Relaxed structures: PtCu6

Films of PtCu6 were cut with (11-20) or (10-11) faces. Each has the bulk's composition, and bare surfaces. Indices refer to the conventional cell of the ordered crystal (R-3). On the cubic axes of the simpler crystal in which Cu and Pt aren't told apart, (11-20) is of the type {321} and (10-11) is of the type {531}. The in-plane lattice was held at the bulk's, and all atoms relaxed.

The (11-20) surface of PtCu6 (R-3), 10.2 Å film, relaxed in r2SCAN:
21
Lattice="4.4604 0.0007 0 -1.4723 5.5731 0 0 0 22.6739" pbc="T T F"
Cu 2.949 0.723 6.676
Cu -0.745 5.204 7.064
Cu 1.487 4.004 7.458
Pt 3.716 2.807 7.88
Cu 1.467 1.614 8.406
Cu 3.722 0.41 8.925
Cu 0.053 4.797 9.393
Cu 2.231 3.564 9.878
Cu 0.015 2.419 10.371
Cu 2.226 1.233 10.847
Pt 0 0 11.337
Cu 0.762 4.341 11.826
Cu 2.973 3.154 12.303
Cu 0.757 2.01 12.796
Cu 2.935 0.777 13.281
Cu -0.734 5.164 13.749
Cu 1.521 3.96 14.268
Pt -0.728 2.767 14.794
Cu 1.502 1.57 15.216
Cu 3.733 0.369 15.61
Cu 0.04 4.851 15.998

The (11-20) surface of PtCu6 (R-3), 10.2 Å film, relaxed in PBEsol:
21
Lattice="4.4416 0 0 -1.4669 5.5487 0 0 0 22.6739" pbc="T T F"
Cu 2.937 0.721 6.69
Cu -0.743 5.182 7.079
Cu 1.48 3.983 7.473
Pt 3.701 2.793 7.894
Cu 1.463 1.607 8.42
Cu 3.707 0.406 8.936
Cu 0.051 4.774 9.403
Cu 2.222 3.55 9.884
Cu 0.013 2.408 10.375
Cu 2.217 1.225 10.848
Pt 0 0 11.337
Cu 0.758 4.324 11.826
Cu 2.961 3.14 12.299
Cu 0.753 1.999 12.79
Cu 2.924 0.775 13.271
Cu -0.732 5.142 13.738
Cu 1.512 3.942 14.254
Pt -0.727 2.756 14.78
Cu 1.494 1.566 15.201
Cu 3.718 0.367 15.595
Cu 0.038 4.828 15.984

The (10-11) surface of PtCu6 (R-3), 12.9 Å film, relaxed in r2SCAN:
21
Lattice="4.4604 0.0004 0 -0.7361 4.3992 0 0 0 25.2549" pbc="T T F"
Cu 3.667 3.569 6.638
Cu 2.965 1.243 7.127
Cu 1.49 3.27 7.677
Pt 0.742 0.904 8.256
Cu 3.691 2.887 8.976
Cu 2.956 0.487 9.588
Cu 1.486 2.529 10.159
Cu 0.717 0.098 10.769
Cu 3.705 2.139 11.366
Cu 2.249 4.135 11.996
Pt 1.473 1.74 12.627
Cu -0.038 3.745 13.259
Cu 3.702 1.342 13.889
Cu 2.229 3.383 14.486
Cu 1.46 0.952 15.096
Cu -0.009 2.994 15.667
Cu 3.716 0.595 16.279
Pt 2.205 2.577 16.999
Cu 1.457 0.211 17.578
Cu -0.019 2.238 18.127
Cu 3.004 4.312 18.617

The (10-11) surface of PtCu6 (R-3), 12.9 Å film, relaxed in PBEsol:
21
Lattice="4.4416 0 0 -0.7335 4.3806 0 0 0 25.2549" pbc="T T F"
Cu 3.663 3.544 6.659
Cu 2.957 1.226 7.147
Cu 1.489 3.248 7.698
Pt 0.743 0.891 8.276
Cu 3.68 2.866 8.99
Cu 2.948 0.479 9.598
Cu 1.482 2.513 10.169
Cu 0.719 0.094 10.778
Cu 3.691 2.125 11.372
Cu 2.239 4.117 12
Pt 1.467 1.733 12.627
Cu -0.038 3.73 13.255
Cu 3.685 1.34 13.883
Cu 2.215 3.371 14.477
Cu 1.452 0.953 15.086
Cu -0.014 2.987 15.656
Cu 3.695 0.6 16.265
Pt 2.191 2.575 16.979
Cu 1.445 0.218 17.557
Cu -0.024 2.239 18.107
Cu 2.979 4.303 18.595
